Relaxed structures: SiSn

In SiSn, every Sn atom was replaced by Ge, Pd, Ta or Pb. Each began in the structure of SiSn, and the atoms and the lattice relaxed within its symmetry.

SiGe (I-4m2), unstable to distortion according to a learned potential, relaxed in PBE (VASP):
{"group": "I-4m2", "cell": {"a": 5.017, "c": 2.737}, "sites": [["Ge", "2a", 0, 0, 0], ["Si", "2c", 0, 0.5, 0.25]]}

SiPd (I-4m2), unstable to distortion according to a learned potential, relaxed in PBE (VASP):
{"group": "I-4m2", "cell": {"a": 4.838, "c": 2.7}, "sites": [["Pd", "2a", 0, 0, 0], ["Si", "2c", 0, 0.5, 0.25]]}

SiTa (I-4m2), unstable to distortion according to a learned potential, relaxed in PBE (VASP):
{"group": "I-4m2", "cell": {"a": 4.877, "c": 2.847}, "sites": [["Si", "2c", 0, 0.5, 0.25], ["Ta", "2a", 0, 0, 0]]}

SiPb (I-4m2), held on the lattice of SiSn, relaxed in PBE (VASP):
{"group": "I-4m2", "cell": {"a": 5.385, "c": 3.024}, "sites": [["Pb", "2a", 0, 0, 0], ["Si", "2c", 0, 0.5, 0.25]]}
